Relaxed structures: Sc5Pb3

In Sc5Pb3, one Pb atom in 12 was replaced by Sb or Bi. All runs used one cell of 32 atoms, in which the atoms and the lattice relaxed.

Sc5Pb3 (P63/mcm), relaxed in r2SCAN (VASP):
{"group": "P6_3/mcm", "cell": {"a": 8.518, "c": 6.194}, "sites": [["Pb", "6g", 0, 0.3928, 0.75], ["Sc", "4d", "1/3", "2/3", 0], ["Sc", "6g", 0, 0.2359, 0.25]]}

Sc5Pb3 (P63/mcm), relaxed in PBEsol (VASP):
{"group": "P6_3/mcm", "cell": {"a": 8.449, "c": 6.103}, "sites": [["Pb", "6g", 0, 0.3939, 0.75], ["Sc", "4d", "1/3", "2/3", 0], ["Sc", "6g", 0, 0.2351, 0.25]]}

Sb substituting for Pb in Sc5Pb3 (P63/mcm), 1 in 12, relaxed in r2SCAN (VASP):
{"group": "Amm2", "cell": {"a": 12.344, "b": 14.738, "c": 8.517}, "sites": [["Pb", "2b", 0.5, 0, 0.6072], ["Pb", "4c", 0.2506, 0, 0.3916], ["Pb", "4d", 0, 0.1963, 0.1961], ["Pb", "4e", 0.5, 0.1964, 0.1964], ["Pb", "8f", 0.249, 0.1964, 0.8034], ["Sb", "2a", 0, 0, 0.6104], ["Sc", "2a", 0, 0, 0.2396], ["Sc", "2b", 0.5, 0, 0.2362], ["Sc", "4c", 0.2484, 0, 0.7625], ["Sc", "4d", 0, 0.1185, 0.8824], ["Sc", "4e", 0.5, 0.1178, 0.8821], ["Sc", "8f", 0.124, 0.1654, 0.5003], ["Sc", "8f", 0.249, 0.1182, 0.1173], ["Sc", "8f", 0.3745, 0.1671, 0.5]]}

Sb substituting for Pb in Sc5Pb3 (P63/mcm), 1 in 12, relaxed in PBEsol (VASP):
{"group": "Amm2", "cell": {"a": 12.16, "b": 14.615, "c": 8.446}, "sites": [["Pb", "2b", 0.5, 0, 0.6062], ["Pb", "4c", 0.2507, 0, 0.3928], ["Pb", "4d", 0, 0.1969, 0.1965], ["Pb", "4e", 0.5, 0.1969, 0.1971], ["Pb", "8f", 0.249, 0.197, 0.8029], ["Sb", "2a", 0, 0, 0.6091], ["Sc", "2a", 0, 0, 0.2389], ["Sc", "2b", 0.5, 0, 0.2355], ["Sc", "4c", 0.248, 0, 0.7632], ["Sc", "4d", 0, 0.1179, 0.8826], ["Sc", "4e", 0.5, 0.1174, 0.8826], ["Sc", "8f", 0.1241, 0.1652, 0.5004], ["Sc", "8f", 0.2492, 0.1178, 0.1169], ["Sc", "8f", 0.3746, 0.1672, 0.5001]]}

Bi substituting for Pb in Sc5Pb3 (P63/mcm), 1 in 12, relaxed in r2SCAN (VASP):
{"group": "Amm2", "cell": {"a": 12.363, "b": 14.762, "c": 8.533}, "sites": [["Bi", "2b", 0.5, 0, 0.6104], ["Pb", "2a", 0, 0, 0.6073], ["Pb", "4c", 0.2497, 0, 0.3916], ["Pb", "4d", 0, 0.1963, 0.1961], ["Pb", "4e", 0.5, 0.1966, 0.1974], ["Pb", "8f", 0.2501, 0.196, 0.8032], ["Sc", "2a", 0, 0, 0.2361], ["Sc", "2b", 0.5, 0, 0.2353], ["Sc", "4c", 0.2485, 0, 0.7632], ["Sc", "4d", 0, 0.118, 0.8819], ["Sc", "4e", 0.5, 0.1197, 0.8852], ["Sc", "8f", 0.1252, 0.1668, 0.4997], ["Sc", "8f", 0.2504, 0.1183, 0.1177], ["Sc", "8f", 0.3746, 0.1676, 0.4995]]}

Bi substituting for Pb in Sc5Pb3 (P63/mcm), 1 in 12, relaxed in PBEsol (VASP):
{"group": "Amm2", "cell": {"a": 12.179, "b": 14.64, "c": 8.463}, "sites": [["Bi", "2b", 0.5, 0, 0.6091], ["Pb", "2a", 0, 0, 0.6062], ["Pb", "4c", 0.2497, 0, 0.3928], ["Pb", "4d", 0, 0.1969, 0.1967], ["Pb", "4e", 0.5, 0.1972, 0.1979], ["Pb", "8f", 0.2501, 0.1966, 0.8027], ["Sc", "2a", 0, 0, 0.2353], ["Sc", "2b", 0.5, 0, 0.2346], ["Sc", "4c", 0.2489, 0, 0.7641], ["Sc", "4d", 0, 0.1175, 0.8823], ["Sc", "4e", 0.5, 0.1192, 0.8855], ["Sc", "8f", 0.1251, 0.1669, 0.4997], ["Sc", "8f", 0.2504, 0.1179, 0.1172], ["Sc", "8f", 0.3747, 0.1674, 0.4995]]}
